Relaxed structures: Pd5PbAs

Biaxial strain was applied to Pd5PbAs in the (001) plane. Positive strain is tensile. The atoms and the rest of the lattice relaxed, so that the only stress is the imposed one.

Pd5PbAs (P4/mmm), relaxed in LDA (GPAW):
{"group": "P4/mmm", "cell": {"a": 3.976, "c": 7.064}, "sites": [["As", "1b", 0, 0, 0.5], ["Pb", "1c", 0.5, 0.5, 0], ["Pd", "1a", 0, 0, 0], ["Pd", "4i", 0, 0.5, 0.2928]]}

Pd5PbAs (P4/mmm), relaxed in r2SCAN+rVV10 (VASP):
{"group": "P4/mmm", "cell": {"a": 4.029, "c": 7.173}, "sites": [["As", "1b", 0, 0, 0.5], ["Pb", "1c", 0.5, 0.5, 0], ["Pd", "1a", 0, 0, 0], ["Pd", "4i", 0, 0.5, 0.2944]]}

Pd5PbAs (P4/mmm), -0.8% biaxial strain in the (001) plane, relaxed in r2SCAN (VASP):
{"group": "P4/mmm", "cell": {"a": 4.01, "c": 7.279}, "sites": [["As", "1b", 0, 0, 0.5], ["Pb", "1c", 0.5, 0.5, 0], ["Pd", "1a", 0, 0, 0], ["Pd", "4i", 0, 0.5, 0.2951]]}

Pd5PbAs (P4/mmm), -0.8% biaxial strain in the (001) plane, relaxed in PBEsol (VASP):
{"group": "P4/mmm", "cell": {"a": 3.978, "c": 7.201}, "sites": [["As", "1b", 0, 0, 0.5], ["Pb", "1c", 0.5, 0.5, 0], ["Pd", "1a", 0, 0, 0], ["Pd", "4i", 0, 0.5, 0.2942]]}

Pd5PbAs (P4/mmm), -0.8% biaxial strain in the (001) plane, relaxed in LDA (GPAW):
{"group": "P4/mmm", "cell": {"a": 3.944, "c": 7.136}, "sites": [["As", "1b", 0, 0, 0.5], ["Pb", "1c", 0.5, 0.5, 0], ["Pd", "1a", 0, 0, 0], ["Pd", "4i", 0, 0.5, 0.293]]}

Pd5PbAs (P4/mmm), -1.6% biaxial strain in the (001) plane, relaxed in r2SCAN (VASP):
{"group": "P4/mmm", "cell": {"a": 3.978, "c": 7.351}, "sites": [["As", "1b", 0, 0, 0.5], ["Pb", "1c", 0.5, 0.5, 0], ["Pd", "1a", 0, 0, 0], ["Pd", "4i", 0, 0.5, 0.2952]]}

Pd5PbAs (P4/mmm), -1.6% biaxial strain in the (001) plane, relaxed in PBEsol (VASP):
{"group": "P4/mmm", "cell": {"a": 3.945, "c": 7.272}, "sites": [["As", "1b", 0, 0, 0.5], ["Pb", "1c", 0.5, 0.5, 0], ["Pd", "1a", 0, 0, 0], ["Pd", "4i", 0, 0.5, 0.2942]]}

Pd5PbAs (P4/mmm), -1.6% biaxial strain in the (001) plane, relaxed in LDA (GPAW):
{"group": "P4/mmm", "cell": {"a": 3.912, "c": 7.209}, "sites": [["As", "1b", 0, 0, 0.5], ["Pb", "1c", 0.5, 0.5, 0], ["Pd", "1a", 0, 0, 0], ["Pd", "4i", 0, 0.5, 0.2929]]}

Pd5PbAs (P4/mmm), -2.4% biaxial strain in the (001) plane, relaxed in r2SCAN (VASP):
{"group": "P4/mmm", "cell": {"a": 3.945, "c": 7.423}, "sites": [["As", "1b", 0, 0, 0.5], ["Pb", "1c", 0.5, 0.5, 0], ["Pd", "1a", 0, 0, 0], ["Pd", "4i", 0, 0.5, 0.295]]}

Pd5PbAs (P4/mmm), -2.4% biaxial strain in the (001) plane, relaxed in PBEsol (VASP):
{"group": "P4/mmm", "cell": {"a": 3.913, "c": 7.343}, "sites": [["As", "1b", 0, 0, 0.5], ["Pb", "1c", 0.5, 0.5, 0], ["Pd", "1a", 0, 0, 0], ["Pd", "4i", 0, 0.5, 0.2939]]}

Pd5PbAs (P4/mmm), -2.4% biaxial strain in the (001) plane, relaxed in LDA (GPAW):
{"group": "P4/mmm", "cell": {"a": 3.88, "c": 7.282}, "sites": [["As", "1b", 0, 0, 0.5], ["Pb", "1c", 0.5, 0.5, 0], ["Pd", "1a", 0, 0, 0], ["Pd", "4i", 0, 0.5, 0.2926]]}

Pd5PbAs (P4/mmm), -2.4% biaxial strain in the (001) plane, relaxed in r2SCAN+rVV10 (VASP):
{"group": "P4/mmm", "cell": {"a": 3.932, "c": 7.389}, "sites": [["As", "1b", 0, 0, 0.5], ["Pb", "1c", 0.5, 0.5, 0], ["Pd", "1a", 0, 0, 0], ["Pd", "4i", 0, 0.5, 0.2945]]}

Pd5PbAs (P4/mmm), -2.4% biaxial strain in the (001) plane, other dimensions held, relaxed in r2SCAN (VASP):
{"group": "P4/mmm", "cell": {"a": 3.945, "c": 7.208}, "sites": [["As", "1b", 0, 0, 0.5], ["Pb", "1c", 0.5, 0.5, 0], ["Pd", "1a", 0, 0, 0], ["Pd", "4i", 0, 0.5, 0.2943]]}

Pd5PbAs (P4/mmm), -2.4% biaxial strain in the (001) plane, other dimensions held, relaxed in PBEsol (VASP):
{"group": "P4/mmm", "cell": {"a": 3.913, "c": 7.133}, "sites": [["As", "1b", 0, 0, 0.5], ["Pb", "1c", 0.5, 0.5, 0], ["Pd", "1a", 0, 0, 0], ["Pd", "4i", 0, 0.5, 0.2934]]}

Pd5PbAs (P4/mmm), -2.4% biaxial strain in the (001) plane, other dimensions held, relaxed in LDA (GPAW):
{"group": "P4/mmm", "cell": {"a": 3.88, "c": 7.065}, "sites": [["As", "1b", 0, 0, 0.5], ["Pb", "1c", 0.5, 0.5, 0], ["Pd", "1a", 0, 0, 0], ["Pd", "4i", 0, 0.5, 0.2923]]}
